Trigonal Nb5WC3 from first principles

The starting structure is that of Nb2C (P-3m1), with 1/6 of the Nb replaced by W in one ordered arrangement.

How was it computed?
r2SCAN: meta-GGA DFT (our DFT code), gave the structure
HSE06: hybrid DFT (our DFT code), relaxed for itself

Computing times, on virtual CPUs of a shared AMD EPYC server
Method | k-points | One run
r2SCAN (our DFT code) | 11×11×2 | 46 s on 1 CPU
rMS-RPBEl (VASP) | 11×11×2 | not given
r2SCAN+SOC (our DFT code) | 11×11×2 | 90 s on 1 CPU
HSE06 (our DFT code) | 10×10×2 | 51 s on 4 CPUs
One run is the wall time to compute the 9-atom cell from scratch, at fixed geometry with those k-points, plus any analysis of its bands, orbitals and charges, which differs between methods.

The formation energy's elemental references include diamond-cubic C. The resistivity is only the part that phonons cause in a perfect, ordered crystal, by the Boltzmann equation with harmonic phonons and no thermal expansion. In tests, half of 74 compounds measured 1.1 to 2 times r2SCAN's value, or 1.2 to 2.1 times PBEsol's, in part from their defects. A quarter measured more, carbides often several times as much, and a few about a third less than was computed. Spin-orbit coupling is left out, and can matter with W: in tests with Ta, W, Re, Ir and Pt, leaving it out put the resistivity 4 to 36% low. The mean over directions is the inverse of the mean conductivity, and is near a polycrystal's value. HSE06 tends to make a metal's bands too wide and its moments too large, so a GGA is often nearer to measurement.

Where are the atoms?
The crystal is trigonal (P3m1). Its primitive cell in POSCAR format:
Nb5WC3
1.0
3.1214 0 0
-1.5607 2.7032 0
0 0 14.7378
C Nb W
3 5 1
Direct
0.3333 0.6667 0.9992
0.3333 0.6667 0.3376
0.3333 0.6667 0.6607
0 0 0.2533
0.6667 0.3333 0.0838
0.6667 0.3333 0.4224
0 0 0.9145
0.6667 0.3333 0.7453
0 0 0.5833

What does the calculation predict?
Formation energy (eV/atom): r2SCAN gives −0.533, HSE06 gives −0.575
Volume per atom (Å³): r2SCAN gives 13.82, HSE06 gives 13.61
Resistivity from phonons at 300 K (mean over directions), in μΩ cm: r2SCAN gives 21.8

It has no band gap in r2SCAN, and the states at the Fermi level are mainly Nb d. It has none in HSE06 either.

What is known of its stability?
At 0 K, r2SCAN finds no imaginary vibration in a supercell of 450 atoms.